Relaxed structures: In

The crystal structure of In was changed from bcc to P63/mmc, hcp or fcc. The composition was held, and the atoms and the lattice relaxed within each structure's symmetry.

In (P63/mmc), started as P63/mmc, relaxed in PBEsol:
{"group": "P6_3/mmc", "cell": {"a": 3.301, "c": 10.849}, "sites": [["In", "2a", 0, 0, 0], ["In", "2c", "1/3", "2/3", 0.25]]}
